Relaxed structures: SrLaGaO4

One point defect at a time was put into strained SrLaGaO4: Sr vacancy; Ga-on-Sr antisite. The perfect cell has 35 atoms. Its lattice was held, and the atoms relaxed.

SrLaGaO4 (Imm2), under -1.5% of biaxial strain in the (100) plane, relaxed in PBEsol (VASP):
{"group": "Imm2", "cell": {"a": 3.783, "b": 3.89, "c": 12.301}, "sites": [["Ga", "2a", 0, 0, 0.0056], ["La", "2a", 0, 0, 0.3584], ["O", "2a", 0, 0, 0.1697], ["O", "2a", 0, 0, 0.8348], ["O", "2b", 0, 0.5, 0.4948], ["O", "2b", 0, 0.5, 0.995], ["Sr", "2a", 0, 0, 0.6417]]}

A neutral Sr vacancy in SrLaGaO4 (Imm2), under -1.5% of biaxial strain in the (100) plane, 35-atom cell, spin-polarized, relaxed in PBEsol (VASP):
34
Lattice="0 -7.567 3.8897 6.1506 -5.6752 -1.9449 6.1506 5.6752 1.9449" pbc="T T T"
O 6.211 -5.689 0.027
Sr 4.399 -3.78 -0.05
La 7.923 -3.79 0.045
O 6.252 -1.892 0
Sr 4.399 -0.003 0.05
O 10.231 -0.135 0.14
O 2.023 -0.038 0.069
O 4.087 -2.019 1.801
O 4.081 2.027 1.805
Ga 6.037 -9.479 1.917
La 1.638 -5.675 1.945
O 3.983 -5.675 1.945
Ga 5.918 -5.675 1.945
O 8.204 -5.675 1.945
O 6.22 -3.806 1.934
O 0.127 -3.728 1.943
O 8.175 -1.974 1.93
Sr 10.546 -1.951 1.945
O 6.302 0 1.874
O 8.173 1.93 1.876
O 6.247 3.783 1.945
O 6.302 -11.351 2.016
O 8.175 -9.376 1.959
O 6.22 -7.544 1.956
La 1.777 -1.856 1.951
Ga 6.037 -1.872 1.973
Ga 6.027 1.867 1.969
O 4.087 -9.331 2.089
La 7.923 -7.56 3.845
Ga 12.178 -7.542 3.865
O 6.211 -5.662 3.862
La 7.927 -3.82 3.884
Sr 4.395 -3.724 3.889
O 6.277 -1.948 3.892

A neutral Ga-on-Sr antisite in SrLaGaO4 (Imm2), under -1.5% of biaxial strain in the (100) plane, 35-atom cell, spin-polarized, relaxed in PBEsol (VASP):
35
Lattice="0 -7.567 3.8897 6.1506 -5.6752 -1.9449 6.1506 5.6752 1.9449" pbc="T T T"
Sr 4.379 -3.798 -0.083
O 6.179 -5.682 0.041
O 6.121 -1.867 0.029
Sr 4.391 0 0.008
La 7.834 -3.769 0.051
O 1.996 -0.061 0.085
O 10.189 -0.072 0.128
Ga 10.226 -5.647 1.439
Ga 5.996 -9.466 1.944
O 6.281 -7.537 1.93
O 8.365 -5.613 1.883
O 6.062 -3.792 1.931
O 8.175 -2.113 1.859
La 1.692 -1.816 1.873
O 6.517 0.012 1.918
O 8.199 2.143 1.949
O 6.056 3.765 1.947
O 6.234 -11.352 2.044
O 4.061 -9.313 2.038
O 3.967 -5.724 1.979
Ga 5.893 -5.677 1.953
O 0.164 -3.729 1.984
Sr 10.525 -1.959 1.964
Ga 6.137 -1.858 1.977
Ga 6.151 1.866 1.973
O 8.207 -9.502 2.096
La 1.644 -5.669 2.079
O 4.107 -1.597 2.132
O 4.125 1.598 2.075
La 7.917 -7.607 3.791
Ga 12.138 -7.555 3.879
O 6.212 -5.681 3.869
La 7.921 -3.815 3.889
Sr 4.42 -3.704 3.899
O 6.319 -1.945 3.908
